Relaxed structures: SrCaPdGa

In SrCaPdGa, one Ga atom in 7 was replaced by Ge or In. All runs used one cell of 28 atoms, in which the atoms and the lattice relaxed.

SrCaPdGa (C2), relaxed in r2SCAN:
{"group": "C2", "cell": {"a": 4.402, "b": 11.439, "c": 4.4, "beta": 90.1}, "sites": [["Ca", "2b", 0, 0.7182, 0.5], ["Ga", "2a", 0, 0.2913, 0], ["Pd", "2b", 0, 0.3999, 0.5], ["Sr", "2a", 0, 0.9995, 0]]}

SrCaPdGa (C2), relaxed in PBEsol:
{"group": "C2", "cell": {"a": 4.334, "b": 11.338, "c": 4.344, "beta": 90.06}, "sites": [["Ca", "2b", 0, 0.7165, 0.5], ["Ga", "2a", 0, 0.2905, 0], ["Pd", "2b", 0, 0.4027, 0.5], ["Sr", "2a", 0, 0.9992, 0]]}

Ge substituting for Ga in SrCaPdGa (C2), 1 in 7, relaxed in r2SCAN:
28
Lattice="4.4008 -6.623 -5.6776 4.4008 -6.623 5.6776 -4.3977 -8.8287 0" pbc="T T T"
Ca 2.151 -17.642 -3.207
Ca 2.139 -13.258 -3.182
Ca 2.265 -8.817 -3.182
Ca 2.252 -4.433 -3.207
Ge 4.401 -6.623 -2.451
Ga 4.395 -11.125 -2.354
Ga 0.009 -10.949 -2.354
Ga 4.4 -15.433 -2.332
Ga 0.004 -6.642 -2.332
Pd 2.205 -15.448 -1.128
Pd -2.2 -11.033 -1.135
Pd 2.202 -11.037 -1.106
Pd 6.604 -11.042 -1.135
Pd 2.199 -6.627 -1.128
Sr -0.016 -13.259 -0.054
Sr 4.42 -8.816 -0.054
Sr 4.414 -17.629 0
Sr 4.412 -13.262 0.027
Sr -0.008 -8.812 0.027
Sr -0.01 -4.446 0
Ca 2.202 -11.037 2.444
Ca 2.192 -15.445 2.467
Ca 2.212 -6.63 2.467
Ga -0.013 -13.214 3.292
Ga 4.417 -8.861 3.292
Pd 2.18 -13.233 4.543
Pd 2.224 -8.842 4.543
Sr 4.401 -6.623 5.676

Ge substituting for Ga in SrCaPdGa (C2), 1 in 7, relaxed in PBEsol:
28
Lattice="4.3399 -6.5206 -5.6352 4.3399 -6.5206 5.6352 -4.3402 -8.6944 0" pbc="T T T"
Ca 2.123 -17.378 -3.198
Ca 2.111 -13.049 -3.182
Ca 2.229 -8.687 -3.182
Ca 2.216 -4.357 -3.198
Ge 4.34 -6.521 -2.428
Ga 4.332 -15.193 -2.334
Ga 4.333 -10.948 -2.35
Ga 0.007 -10.788 -2.35
Ga 0.007 -6.542 -2.334
Pd 2.163 -15.211 -1.092
Pd -2.172 -10.864 -1.093
Pd 2.17 -10.868 -1.069
Pd 6.512 -10.871 -1.093
Pd 2.177 -6.525 -1.092
Sr 4.347 -17.361 -0.007
Sr -0.015 -13.052 -0.049
Sr 4.351 -13.058 0.02
Sr -0.011 -8.678 0.02
Sr 4.354 -8.684 -0.049
Sr -0.007 -4.374 -0.007
Sr 0 0 0.001
Ca 2.158 -15.209 2.429
Ca 2.17 -10.868 2.415
Ca 2.182 -6.527 2.429
Ga -0.012 -13.019 3.262
Ga 4.352 -8.717 3.262
Pd 2.155 -13.033 4.541
Pd 2.185 -8.702 4.541

In substituting for Ga in SrCaPdGa (C2), 1 in 7, relaxed in r2SCAN:
28
Lattice="4.4314 -6.6068 -5.7632 4.4314 -6.6068 5.7632 -4.4187 -8.8006 0" pbc="T T T"
Ca 2.278 -17.631 -3.228
Ca 2.28 -13.181 -3.227
Ca 2.164 -8.833 -3.227
Ca 2.166 -4.384 -3.228
In 4.431 -6.607 -2.477
Ga 4.461 -15.413 -2.394
Ga 0.006 -11.027 -2.395
Ga 4.439 -10.987 -2.395
Ga -0.017 -6.602 -2.394
Pd -2.214 -11.007 -1.187
Pd 2.222 -11.007 -1.16
Pd 6.658 -11.007 -1.187
Pd 2.333 -15.411 -1.062
Pd 2.111 -6.603 -1.062
Sr 4.451 -17.642 -0.001
Sr 0.02 -13.186 0.012
Sr 4.464 -13.199 -0.003
Sr -0.02 -8.816 -0.003
Sr 4.424 -8.828 0.012
Sr -0.007 -4.373 -0.001
Ca 2.238 -15.42 2.484
Ca 2.222 -11.007 2.523
Ca 2.206 -6.594 2.484
Ga 0.022 -13.207 3.334
Ga 4.422 -8.807 3.334
Pd 2.217 -13.209 4.589
Pd 2.228 -8.806 4.589
Sr 4.431 -6.607 5.683

In substituting for Ga in SrCaPdGa (C2), 1 in 7, relaxed in PBEsol:
28
Lattice="4.3745 -6.5008 -5.7088 4.3745 -6.5008 5.7088 -4.3659 -8.662 0" pbc="T T T"
Ca 2.251 -12.969 -3.224
Ca 2.132 -8.695 -3.224
In 4.374 -6.501 -2.467
Ga 4.395 -15.169 -2.381
Ga 0.003 -10.862 -2.382
Ga 4.38 -10.802 -2.382
Ga -0.012 -6.495 -2.381
Pd -2.188 -10.837 -1.141
Pd 2.192 -10.832 -1.119
Pd 6.571 -10.827 -1.141
Pd 2.292 -15.166 -1.021
Pd 2.091 -6.497 -1.021
Sr 4.388 -17.359 -0.005
Sr 0.016 -12.986 0.01
Sr 4.399 -12.986 -0.009
Sr -0.015 -8.678 -0.009
Sr 4.367 -8.678 0.01
Sr -0.005 -4.305 -0.005
Ca 2.209 -15.175 2.449
Ca 2.174 -6.489 2.449
Ca -2.128 -10.852 2.484
Ca 2.192 -10.832 2.48
Ca 6.511 -10.812 2.484
Ga 0.02 -12.999 3.299
Ga 4.363 -8.665 3.299
Pd 2.19 -12.998 4.581
Pd 2.193 -8.666 4.581
Sr 4.374 -6.501 5.63
